Computed properties of Rb2AgAuCl5F (Fmm2)

This crystal was built from Cs2AgAuF6 (I4/mmm) by replacing 83.3% of the F by Cl in an ordered pattern, then replacing Cs by Rb.

How was it computed?
Structure relaxed by HSE06 in the program VASP. Relaxed separately: r2SCAN (VASP) and the machine-learned potential PET-MAD-S 1.6+D3(BJ).

Computing times, on virtual CPUs of a shared Intel Xeon server
Method | k-points | One run
HSE06 (VASP) | 3×3×3 | 5.6 min on 16 CPUs
r2SCAN (VASP) | 5×5×5 | 4.6 min on 6 CPUs
revTPSS (VASP) | 5×5×5 | 12 min on 2 CPUs
ωB97X (VASP) | 3×3×3 | 3.9 min on 16 CPUs
PET-MAD-S 1.6+D3(BJ) | n/a | under 1 s on 1 CPU
One run is the wall time to compute the 10-atom cell from scratch, at fixed geometry with those k-points, plus any analysis of its bands, orbitals and charges, which differs between methods. Semilocal runs correct the energies, forces and stresses of HSE06 (VASP) for a coarse k-mesh, and a single run's time leaves them out.

A machine-learned potential finds that this structure, once disturbed, distorts and gains at least 6 meV per atom. The HSE06 k-mesh is coarse, which can put its gap about 0.05 eV off.

Where are the atoms?
The crystal is orthorhombic (Fmm2). Its primitive cell in fractional coordinates:
a, b, c = 7.676, 7.676, 7.479 Å; α, β, γ = 124.07°, 124.07°, 84.73°
Cl 0.1999 0.1999 0.9761
Cl 0.7762 0.7762 0.9761
Cl 0.2825 0.2825 0.565
Cl 0.2965 0.7399 0.0364
Cl 0.7399 0.2965 0.0364
F 0.7177 0.7177 0.4355
Ag 0.9774 0.9774 0.9548
Rb 0.7476 0.2476 0.4953
Rb 0.2476 0.7476 0.4953
Au 0.5145 0.5145 0.029

What does the calculation predict?
Property | HSE06 | r2SCAN | PET-MAD-S 1.6+D3(BJ)
Band gap (eV) | 1.87 | 0.64 | n/a
Formation energy (eV/atom) | −1.238 | −1.384 | −1.431
Volume per atom (Å³) | 28.61 | 26.68 | 26.10
Harmonic-mean electron mass (m_e) | n/a | 0.570 | n/a

ωB97X typically makes a semiconductor's gap 4.2 eV too wide. The hybrid ωB97X in the program VASP disagrees on the band gap, giving 6.25 eV. BEEF-vdW in the program VASP disagrees on the harmonic-mean electron mass, giving 0.770 m_e.

What is known of its stability?
At 0 K, PET-MAD-S 1.6+D3(BJ) finds it unstable, with imaginary vibration at the zone centre (down to 54i cm⁻¹).